Relaxed structures: Sr5MgZn2

One point defect at a time was put into Sr5MgZn2: Mg vacancy; Zn-on-Mg antisite; Mg-on-Zn antisite. The perfect cell has 32 atoms. Its lattice was held, and the atoms relaxed.

Sr5MgZn2 (Fmmm), relaxed in r2SCAN:
{"group": "Fmmm", "cell": {"a": 12.348, "b": 12.348, "c": 16.212}, "sites": [["Mg", "8f", 0.25, 0.25, 0.25], ["Sr", "8e", 0.25, 0.25, 0], ["Sr", "16m", 0, 0.1681, 0.1398], ["Sr", "16n", 0.1681, 0, 0.3605], ["Zn", "8g", 0.1107, 0, 0], ["Zn", "8h", 0, 0.1104, 0.5]]}

A neutral Mg vacancy in Sr5MgZn2 (Fmmm), 32-atom cell, relaxed in r2SCAN:
{"group": "C222", "cell": {"a": 12.348, "b": 16.212, "c": 12.348}, "sites": [["Mg", "2a", 0, 0, 0], ["Mg", "2c", 0, 0.5, 0.5], ["Mg", "2d", 0, 0, 0.5], ["Sr", "4g", 0, 0.238, 0], ["Sr", "4h", 0, 0.2505, 0.5], ["Sr", "8l", 0.0809, 0.388, 0.7536], ["Sr", "8l", 0.0844, 0.109, 0.7489], ["Sr", "8l", 0.2442, 0.3894, 0.0817], ["Sr", "8l", 0.2496, 0.3897, 0.4168], ["Zn", "4k", 0.25, 0.25, 0.6391], ["Zn", "4k", 0.25, 0.25, 0.8639], ["Zn", "8l", 0.1387, 0.2488, 0.2481]]}

A neutral Mg vacancy in Sr5MgZn2 (Fmmm), 32-atom cell, relaxed in PBEsol:
{"group": "C222", "cell": {"a": 12.207, "b": 15.706, "c": 12.207}, "sites": [["Mg", "2a", 0, 0, 0], ["Mg", "2c", 0, 0.5, 0.5], ["Mg", "2d", 0, 0, 0.5], ["Sr", "4g", 0, 0.2384, 0], ["Sr", "4h", 0, 0.2494, 0.5], ["Sr", "8l", 0.0812, 0.3874, 0.7538], ["Sr", "8l", 0.0865, 0.1089, 0.7493], ["Sr", "8l", 0.2434, 0.3889, 0.0826], ["Sr", "8l", 0.2487, 0.3894, 0.4157], ["Zn", "4k", 0.25, 0.25, 0.6363], ["Zn", "4k", 0.25, 0.25, 0.8663], ["Zn", "8l", 0.1356, 0.2477, 0.2481]]}

A neutral Zn-on-Mg antisite in Sr5MgZn2 (Fmmm), 32-atom cell, relaxed in r2SCAN:
{"group": "C222", "cell": {"a": 12.348, "b": 16.212, "c": 12.348}, "sites": [["Mg", "2a", 0, 0, 0], ["Mg", "2c", 0, 0.5, 0.5], ["Mg", "2d", 0, 0, 0.5], ["Sr", "4g", 0, 0.2433, 0], ["Sr", "4h", 0, 0.252, 0.5], ["Sr", "8l", 0.079, 0.3914, 0.7579], ["Sr", "8l", "1/12", 0.1093, 0.7491], ["Sr", "8l", 0.2413, 0.3917, 0.0794], ["Sr", "8l", 0.25, 0.1103, 0.4175], ["Zn", "2b", 0, 0.5, 0], ["Zn", "4k", 0.25, 0.25, 0.6412], ["Zn", "4k", 0.25, 0.25, 0.8608], ["Zn", "8l", 0.1405, 0.2487, 0.2482]]}

A neutral Zn-on-Mg antisite in Sr5MgZn2 (Fmmm), 32-atom cell, relaxed in PBEsol:
{"group": "C222", "cell": {"a": 12.207, "b": 15.706, "c": 12.207}, "sites": [["Mg", "2a", 0, 0, 0], ["Mg", "2c", 0, 0.5, 0.5], ["Mg", "2d", 0, 0, 0.5], ["Sr", "4g", 0, 0.2447, 0], ["Sr", "4h", 0, 0.2512, 0.5], ["Sr", "8l", 0.08, 0.3907, 0.7578], ["Sr", "8l", 0.0844, 0.1098, 0.7494], ["Sr", "8l", 0.2415, 0.3911, 0.0805], ["Sr", "8l", 0.2498, 0.3891, 0.4163], ["Zn", "2b", 0, 0.5, 0], ["Zn", "4k", 0.25, 0.25, 0.6377], ["Zn", "4k", 0.25, 0.25, 0.8639], ["Zn", "8l", 0.1371, 0.2483, 0.248]]}

A neutral Mg-on-Zn antisite in Sr5MgZn2 (Fmmm), 32-atom cell, relaxed in r2SCAN:
{"group": "Cmm2", "cell": {"a": 12.348, "b": 16.212, "c": 12.348}, "sites": [["Mg", "2b", 0, 0.5, 0.1301], ["Mg", "4c", 0.25, 0.25, 0.001], ["Mg", "4c", 0.25, 0.25, 0.5028], ["Sr", "4d", 0.242, 0, 0.9952], ["Sr", "4d", 0.2475, 0, 0.5033], ["Sr", "4e", 0, 0.1398, 0.4198], ["Sr", "4e", 0, 0.1424, 0.0846], ["Sr", "4e", 0, 0.356, 0.9077], ["Sr", "4e", 0, 0.3609, 0.5792], ["Sr", "8f", 0.1668, 0.1412, 0.7494], ["Sr", "8f", 0.1728, 0.3589, 0.2548], ["Zn", "2a", 0, 0, 0.6409], ["Zn", "2a", 0, 0, 0.8593], ["Zn", "2b", 0, 0.5, 0.3677], ["Zn", "4d", 0.1091, 0, 0.2502], ["Zn", "4d", 0.1112, 0.5, 0.7489]]}

A neutral Mg-on-Zn antisite in Sr5MgZn2 (Fmmm), 32-atom cell, relaxed in PBEsol:
{"group": "Cmm2", "cell": {"a": 12.207, "b": 15.706, "c": 12.207}, "sites": [["Mg", "2b", 0, 0.5, 0.1276], ["Mg", "4c", 0.25, 0.25, 0.0014], ["Mg", "4c", 0.25, 0.25, 0.5034], ["Sr", "4d", 0.2435, 0, 0.996], ["Sr", "4d", 0.2483, 0, 0.5027], ["Sr", "4e", 0, 0.139, 0.4185], ["Sr", "4e", 0, 0.1416, 0.0855], ["Sr", "4e", 0, 0.3559, 0.9053], ["Sr", "4e", 0, 0.3612, 0.58], ["Sr", "8f", 0.1661, 0.1403, 0.7496], ["Sr", "8f", 0.1717, 0.3591, 0.2554], ["Zn", "2a", 0, 0, 0.6377], ["Zn", "2a", 0, 0, 0.8635], ["Zn", "2b", 0, 0.5, 0.3682], ["Zn", "4d", 0.1129, 0, 0.2502], ["Zn", "4d", 0.1147, 0.5, 0.7485]]}
